Cu10CoNi (I4/mmm)

Cu10CoNi was modelled from Pt5Ni (P4/mmm) by replacing Pt by Ir, then replacing 50% of the Ni by Co in an ordered pattern, then replacing Ir by Cu.

Method
The DFT code relaxed the cell in r2SCAN, with the DFT code's soft PAW datasets, plane waves to 500 eV, Gaussian smearing of 0.1 eV. A copy was also relaxed with PBEsol and the machine-learned potential PET-OMat-S.

Computing times, on virtual CPUs of a shared AMD EPYC server
Method | k-points | One run
r2SCAN | 8×8×8 | 1.9 min on 2 CPUs
PBEsol | 8×8×8 | 1.9 min on 1 CPU
r2SCAN (second run) | 8×8×8 | 70 s on 2 CPUs
PET-OMat-S | n/a | under 1 s on 1 CPU
PBEsol+DMFT (w2dynamics) | 10×10×10 | not given
One run is the wall time to compute the 12-atom cell from scratch, at fixed geometry with those k-points, plus any analysis of its bands, orbitals and charges, which differs between methods. DMFT's k-points and times are for primitive cells, which can have fewer atoms, and one run covers its bands and all the iterations of its loop.

r2SCAN tends to overstate a metal's moments. Bulk Cu10CoNi was computed with parallel spins. At its relaxed geometry under PBEsol, one antiparallel start ends within 15 meV per magnetic atom, so the true order is left open. That test may not hold for r2SCAN, which finds much larger moments.

Structure
data_Cu10CoNi
_symmetry_space_group_name_H-M 'I4/mmm'
_symmetry_Int_Tables_number 139
_cell_length_a 3.543
_cell_length_b 3.543
_cell_length_c 21.705
_cell_angle_alpha 90
_cell_angle_beta 90
_cell_angle_gamma 90
loop_
_atom_site_label
_atom_site_fract_x
_atom_site_fract_y
_atom_site_fract_z
Co1 0 0 0
Ni1 0 0 0.5
Cu1 0 0.5 0.25
Cu2 0 0 0.1672
Cu3 0 0 0.3336
Cu4 0 0.5 0.0831

Properties
Property | Method and value
Formation energy (eV/atom) | r2SCAN gives 0.043, PBEsol gives 0.052, PET-OMat-S gives 0.047
Spin moment per atom (μB) | r2SCAN gives 0.21, PBEsol gives 0.17
Volume per atom (Å³) | r2SCAN gives 11.35, PBEsol gives 11.16, PET-OMat-S gives 11.63
Bulk modulus (GPa) | PBEsol gives 177, PET-OMat-S gives 151

It has no band gap in r2SCAN, and the states at the Fermi level are mainly Cu s, Cu d and Co d. Dynamical mean-field theory (PBEsol+DMFT in w2dynamics; U = 7.3 eV and J = 0.88 eV on Co d; U = 8.5 eV and J = 0.93 eV on Ni d) describes the paramagnet at 600 K. Such results depend on U and J. The paramagnet is a metal whose quasiparticles are damped, so its mass enhancement is rough. It has a mass enhancement of 4.1 and unscreened d moments of up to 1.5 μB.

Stability
At 0 K, r2SCAN finds no imaginary vibration at the zone centre. In r2SCAN it is unstable against its elements.